Relaxed structures: K2SBr3Cl3

In K2SBr3Cl3, every Cl atom was replaced by F or I. Each began in the structure of K2SBr3Cl3, and the atoms and the lattice relaxed within its symmetry.

K2SBr3Cl3 (Fmm2), relaxed in r2SCAN (VASP):
{"group": "Fmm2", "cell": {"a": 9.949, "b": 10.127, "c": 10.099}, "sites": [["Br", "4a", 0, 0, 0.7565], ["Br", "8c", 0, 0.2467, 0.0012], ["Cl", "4a", 0, 0, 0.2343], ["Cl", "8d", 0.2335, 0, 0.0022], ["K", "8b", 0.25, 0.25, 0.2504], ["S", "4a", 0, 0, 0.0018]]}

K2SBr3Cl3 (Fmm2), relaxed in LDA (ABINIT):
{"group": "Fmm2", "cell": {"a": 9.554, "b": 9.728, "c": 9.707}, "sites": [["Br", "4a", 0, 0, 0.7512], ["Br", "8c", 0, 0.2477, 0.5007], ["Cl", "4a", 0, 0, 0.2405], ["Cl", "8d", 0.2398, 0, 0.0019], ["K", "8b", 0.25, 0.25, 0.2506], ["S", "4a", 0, 0, 0.0016]]}

K2SBr3Cl3 (Fmm2), relaxed in SCAN (GPAW):
{"group": "Fmm2", "cell": {"a": 9.909, "b": 10.073, "c": 10.04}, "sites": [["Br", "4a", 0, 0, 0.7554], ["Br", "8c", 0, 0.2485, 0.0006], ["Cl", "4a", 0, 0, 0.2378], ["Cl", "8d", 0.2352, 0, 0.0029], ["K", "8b", 0.25, 0.25, 0.249], ["S", "4a", 0, 0, 0.0018]]}

K2SBr3F3 (Fmm2), unstable to distortion according to a learned potential, relaxed in PBEsol (GPAW):
{"group": "Fmm2", "cell": {"a": 8.991, "b": 9.882, "c": 10.207}, "sites": [["Br", "4a", 0, 0, 0.2485], ["Br", "8c", 0, 0.2454, 0.4948], ["F", "4a", 0, 0, 0.8178], ["F", "8d", 0.1967, 0, 0.9741], ["K", "8b", 0.25, 0.25, 0.2547], ["S", "4a", 0, 0, 0.9867]]}

K2SBr3F3 (Fmm2), unstable to distortion according to a learned potential, relaxed in SCAN (GPAW):
{"group": "Fmm2", "cell": {"a": 8.778, "b": 9.91, "c": 10.549}, "sites": [["Br", "4a", 0, 0, 0.2479], ["Br", "8c", 0, 0.2439, 0.4949], ["F", "4a", 0, 0, 0.8251], ["F", "8d", 0.1982, 0, 0.97], ["K", "8b", 0.25, 0.25, 0.2563], ["S", "4a", 0, 0, 0.9847]]}

K2SBr3F3 (Fmm2), unstable to distortion according to a learned potential, relaxed in HSE06 (VASP):
{"group": "Fmm2", "cell": {"a": 9.069, "b": 10.13, "c": 10.783}, "sites": [["Br", "4a", 0, 0, 0.2531], ["Br", "8c", 0, 0.2455, 0.9892], ["F", "4a", 0, 0, 0.8336], ["F", "8d", 0.1899, 0, 0.9706], ["K", "8b", 0.25, 0.25, 0.2543], ["S", "4a", 0, 0, 0.9851]]}

K2SI3Br3 (Fmm2), unstable to distortion according to a learned potential, relaxed in PBEsol (GPAW):
{"group": "Fmm2", "cell": {"a": 10.441, "b": 10.729, "c": 10.728}, "sites": [["Br", "4a", 0, 0, 0.2386], ["Br", "8d", 0.2382, 0, 0.003], ["I", "4a", 0, 0, 0.7538], ["I", "8c", 0, 0.2479, 0.5007], ["K", "8b", 0.25, 0.25, 0.2491], ["S", "4a", 0, 0, 0.002]]}

K2SI3Br3 (Fmm2), unstable to distortion according to a learned potential, relaxed in LDA (ABINIT):
{"group": "Fmm2", "cell": {"a": 10.082, "b": 10.576, "c": 10.492}, "sites": [["Br", "4a", 0, 0, 0.2426], ["Br", "8d", 0.2442, 0, 0.0028], ["I", "4a", 0, 0, 0.7515], ["I", "8c", 0, 0.2467, 0.5001], ["K", "8b", 0.25, 0.25, 0.249], ["S", "4a", 0, 0, 0.0021]]}

K2SI3Br3 (Fmm2), unstable to distortion according to a learned potential, relaxed in SCAN (GPAW):
{"group": "Fmm2", "cell": {"a": 10.526, "b": 10.931, "c": 10.867}, "sites": [["Br", "4a", 0, 0, 0.2396], ["Br", "8d", 0.2388, 0, 0.0021], ["I", "4a", 0, 0, 0.7554], ["I", "8c", 0, 0.2499, 0.0006], ["K", "8b", 0.25, 0.25, 0.2495], ["S", "4a", 0, 0, 0.0007]]}
